Relaxed structures: SnSi3CGe3

In SnSi3CGe3, one Sn atom in 4 was replaced by Ga or In. All runs used one cell of 32 atoms, in which the atoms and the lattice relaxed.

Ga substituting for Sn in SnSi3CGe3 (R3m), 1 in 4, relaxed in r2SCAN (our DFT code):
{"group": "R3m", "cell": {"a": 7.602, "c": 37.688}, "sites": [["C", "3a", 0, 0, 0.1932], ["C", "9b", 0.0097, 0.5048, 0.1927], ["Ga", "3a", 0, 0, 0.5097], ["Ge", "3a", 0, 0, 0.443], ["Ge", "3a", 0, 0, 0.6862], ["Ge", "3a", 0, 0, 0.9336], ["Ge", "9b", 0.1669, 0.3339, 0.267], ["Ge", "9b", 0.167, 0.3341, 0.0199], ["Ge", "9b", 0.1676, 0.3352, 0.7715], ["Si", "3a", 0, 0, 0.2429], ["Si", "3a", 0, 0, 0.7497], ["Si", "3a", 0, 0, 0.9969], ["Si", "9b", 0.0004, 0.5002, 0.9967], ["Si", "9b", 0.0012, 0.5006, 0.2422], ["Si", "9b", 0.1702, 0.3404, 0.0834], ["Sn", "9b", 0.0017, 0.5008, 0.5082]]}

Ga substituting for Sn in SnSi3CGe3 (R3m), 1 in 4, relaxed in PBEsol (our DFT code):
{"group": "R3m", "cell": {"a": 7.58, "c": 37.692}, "sites": [["C", "3a", 0, 0, 0.693], ["C", "9b", 0.0099, 0.505, 0.6925], ["Ga", "3a", 0, 0, 0.0102], ["Ge", "3a", 0, 0, 0.1863], ["Ge", "3a", 0, 0, 0.4335], ["Ge", "3a", 0, 0, 0.9437], ["Ge", "9b", 0.167, 0.334, 0.7669], ["Ge", "9b", 0.1671, 0.3342, 0.52], ["Ge", "9b", 0.1678, 0.3356, 0.2717], ["Si", "3a", 0, 0, 0.2497], ["Si", "3a", 0, 0, 0.4968], ["Si", "3a", 0, 0, 0.7427], ["Si", "9b", 0.0004, 0.5002, 0.4965], ["Si", "9b", 0.001, 0.5005, 0.742], ["Si", "9b", 0.1708, 0.3416, 0.5834], ["Sn", "9b", 0.0017, 0.5008, 0.0083]]}

Ga substituting for Sn in SnSi3CGe3 (R3m), 1 in 4, relaxed in LDA (CP2K):
{"group": "R3m", "cell": {"a": 7.499, "c": 37.258}, "sites": [["C", "3a", 0, 0, 0.3071], ["C", "9b", 0.1709, 0.3419, 0.6409], ["Ga", "3a", 0, 0, 0.99], ["Ge", "3a", 0, 0, 0.0564], ["Ge", "3a", 0, 0, 0.5664], ["Ge", "3a", 0, 0, 0.8137], ["Ge", "9b", 0.0006, 0.5003, 0.5665], ["Ge", "9b", 0.0008, 0.5004, 0.8133], ["Ge", "9b", 0.0022, 0.5011, 0.0616], ["Si", "3a", 0, 0, 0.2572], ["Si", "3a", 0, 0, 0.5031], ["Si", "3a", 0, 0, 0.7502], ["Si", "9b", 0.0079, 0.5039, 0.7499], ["Si", "9b", 0.1668, 0.3337, 0.8367], ["Si", "9b", 0.1672, 0.3343, 0.5912], ["Sn", "9b", 0.1674, 0.3348, 0.3253]]}

In substituting for Sn in SnSi3CGe3 (R3m), 1 in 4, relaxed in r2SCAN (our DFT code):
{"group": "R3m", "cell": {"a": 7.642, "c": 37.832}, "sites": [["C", "3a", 0, 0, 0.1933], ["C", "9b", 0.1701, 0.3402, 0.5271], ["Ge", "3a", 0, 0, 0.4396], ["Ge", "3a", 0, 0, 0.686], ["Ge", "3a", 0, 0, 0.935], ["Ge", "9b", 0.1668, 0.3336, 0.0196], ["Ge", "9b", 0.1669, 0.3338, 0.2669], ["Ge", "9b", 0.1673, 0.3345, 0.7715], ["In", "3a", 0, 0, 0.5092], ["Si", "3a", 0, 0, 0.2429], ["Si", "3a", 0, 0, 0.7495], ["Si", "3a", 0, 0, 0.9974], ["Si", "9b", 0.0003, 0.5001, 0.9966], ["Si", "9b", 0.1681, 0.3363, 0.5762], ["Si", "9b", 0.1685, 0.3371, 0.0828], ["Sn", "9b", 0.004, 0.502, 0.5085]]}

In substituting for Sn in SnSi3CGe3 (R3m), 1 in 4, relaxed in PBEsol (our DFT code):
{"group": "R3m", "cell": {"a": 7.621, "c": 37.823}, "sites": [["C", "3a", 0, 0, 0.6931], ["C", "9b", 0.1699, 0.3398, 0.0268], ["Ge", "3a", 0, 0, 0.1861], ["Ge", "3a", 0, 0, 0.4349], ["Ge", "3a", 0, 0, 0.9403], ["Ge", "9b", 0.1669, 0.3338, 0.5197], ["Ge", "9b", 0.167, 0.334, 0.7668], ["Ge", "9b", 0.1674, 0.3348, 0.2717], ["In", "3a", 0, 0, 0.0097], ["Si", "3a", 0, 0, 0.2496], ["Si", "3a", 0, 0, 0.4973], ["Si", "3a", 0, 0, 0.7428], ["Si", "9b", 0.0002, 0.5001, 0.4965], ["Si", "9b", 0.1682, 0.3365, 0.076], ["Si", "9b", 0.1689, 0.3378, 0.5828], ["Sn", "9b", 0.0038, 0.5019, 0.0085]]}

In substituting for Sn in SnSi3CGe3 (R3m), 1 in 4, relaxed in LDA (CP2K):
{"group": "R3m", "cell": {"a": 7.538, "c": 37.388}, "sites": [["C", "3a", 0, 0, 0.3069], ["C", "9b", 0.0078, 0.5039, 0.3066], ["Ge", "3a", 0, 0, 0.0599], ["Ge", "3a", 0, 0, 0.5651], ["Ge", "3a", 0, 0, 0.8139], ["Ge", "9b", 0.0003, 0.5001, 0.8136], ["Ge", "9b", 0.0006, 0.5003, 0.5666], ["Ge", "9b", 0.0014, 0.5007, 0.0616], ["In", "3a", 0, 0, 0.9905], ["Si", "3a", 0, 0, 0.2572], ["Si", "3a", 0, 0, 0.5026], ["Si", "3a", 0, 0, 0.7504], ["Si", "9b", 0.003, 0.5015, 0.2573], ["Si", "9b", 0.0042, 0.5021, 0.7504], ["Si", "9b", 0.1668, 0.3336, 0.8368], ["Sn", "9b", 0.1686, 0.3372, 0.3251]]}
